Relaxed structures: LaAu3

In LaAu3, a fraction x of the Au atoms was replaced by Cu. Every composition used one cell of 8 atoms with 6 of these sites, and the atoms and the lattice relaxed.

LaAu3 (P63/mmc), relaxed in r2SCAN (our DFT code) (doubtful):
{"group": "P6_3/mmc", "cell": {"a": 6.691, "c": 4.687}, "sites": [["Au", "6h", 0.1501, 0.3002, 0.75], ["La", "2c", "1/3", "2/3", 0.25]]}

LaAu3 (P63/mmc), relaxed in BEEF-vdW (VASP):
{"group": "P6_3/mmc", "cell": {"a": 6.7, "c": 4.873}, "sites": [["Au", "6h", 0.1546, 0.3093, 0.75], ["La", "2c", "1/3", "2/3", 0.25]]}

LaAu3 (P63/mmc), relaxed in r2SCAN+SOC (our DFT code):
{"group": "P6_3/mmc", "cell": {"a": 6.692, "c": 4.653}, "sites": [["Au", "6h", 0.1486, 0.2972, 0.75], ["La", "2c", "1/3", "2/3", 0.25]]}

LaAu3 (P63/mmc), relaxed in HSE06 (our DFT code):
{"group": "P6_3/mmc", "cell": {"a": 6.61, "c": 4.793}, "sites": [["Au", "6h", 0.1503, 0.3006, 0.75], ["La", "2c", "1/3", "2/3", 0.25]]}

LaAu3 (P63/mmc), relaxed in HSEsol (our DFT code):
{"group": "P6_3/mmc", "cell": {"a": 6.507, "c": 4.76}, "sites": [["Au", "6h", 0.1498, 0.2996, 0.75], ["La", "2c", "1/3", "2/3", 0.25]]}

LaCuAu2 (Cmcm), relaxed in PBEsol (our DFT code):
{"group": "Cmcm", "cell": {"a": 6.64, "b": 11.031, "c": 4.52}, "sites": [["Au", "8g", 0.2135, 0.0801, 0.75], ["Cu", "4c", 0, 0.1297, 0.25], ["La", "4c", 0, 0.3344, 0.75]]}

LaCu2Au (Cmcm), relaxed in PBEsol (our DFT code):
{"group": "Cmcm", "cell": {"a": 6.295, "b": 11.357, "c": 4.36}, "sites": [["Au", "4c", 0, 0.1411, 0.75], ["Cu", "8g", 0.2039, 0.0604, 0.25], ["La", "4c", 0, 0.333, 0.25]]}

LaCu2Au (Cmcm), relaxed in BEEF-vdW (VASP):
{"group": "Cmcm", "cell": {"a": 6.469, "b": 11.5, "c": 4.53}, "sites": [["Au", "4c", 0, 0.1453, 0.75], ["Cu", "8g", 0.207, 0.0617, 0.25], ["La", "4c", 0, 0.3359, 0.25]]}

LaCu2Au (Cmcm), relaxed in r2SCAN+SOC (our DFT code):
{"group": "Cmcm", "cell": {"a": 6.396, "b": 11.591, "c": 4.355}, "sites": [["Au", "4c", 0, 0.1401, 0.75], ["Cu", "8g", 0.2005, 0.0581, 0.25], ["La", "4c", 0, 0.3325, 0.25]]}

LaCu2Au (Cmcm), relaxed in HSE06 (our DFT code):
{"group": "Cmcm", "cell": {"a": 6.351, "b": 11.539, "c": 4.506}, "sites": [["Au", "4c", 0, 0.1403, 0.75], ["Cu", "8g", 0.2051, 0.0598, 0.25], ["La", "4c", 0, 0.3293, 0.25]]}

LaCu2Au (Cmcm), relaxed in HSEsol (our DFT code):
{"group": "Cmcm", "cell": {"a": 6.268, "b": 11.392, "c": 4.451}, "sites": [["Au", "4c", 0, 0.1396, 0.75], ["Cu", "8g", 0.2043, 0.0601, 0.25], ["La", "4c", 0, 0.3295, 0.25]]}

La2Cu5Au (Amm2), relaxed in PBEsol (our DFT code):
{"group": "Amm2", "cell": {"a": 4.309, "b": 6.242, "c": 11.202}, "sites": [["Au", "2a", 0, 0, 0.8582], ["Cu", "2b", 0.5, 0, 0.1287], ["Cu", "4d", 0, 0.1963, 0.0665], ["Cu", "4e", 0.5, 0.2051, 0.9429], ["La", "2a", 0, 0, 0.3293], ["La", "2b", 0.5, 0, 0.665]]}

LaCu3 (P63/mmc), relaxed in PBEsol (our DFT code):
{"group": "P6_3/mmc", "cell": {"a": 6.27, "c": 4.25}, "sites": [["Cu", "6h", 0.1302, 0.2604, 0.75], ["La", "2c", "1/3", "2/3", 0.25]]}

LaCu3 (P63/mmc), relaxed in BEEF-vdW (VASP):
{"group": "P6_3/mmc", "cell": {"a": 6.402, "c": 4.412}, "sites": [["Cu", "6h", 0.1323, 0.2646, 0.75], ["La", "2c", "1/3", "2/3", 0.25]]}

LaCu3 (P63/mmc), relaxed in r2SCAN+SOC (our DFT code):
{"group": "P6_3/mmc", "cell": {"a": 6.369, "c": 4.277}, "sites": [["Cu", "6h", 0.1282, 0.2563, 0.75], ["La", "2c", "1/3", "2/3", 0.25]]}

LaCu3 (P63/mmc), relaxed in HSE06 (our DFT code):
{"group": "P6_3/mmc", "cell": {"a": 6.365, "c": 4.418}, "sites": [["Cu", "6h", 0.1301, 0.2602, 0.75], ["La", "2c", "1/3", "2/3", 0.25]]}
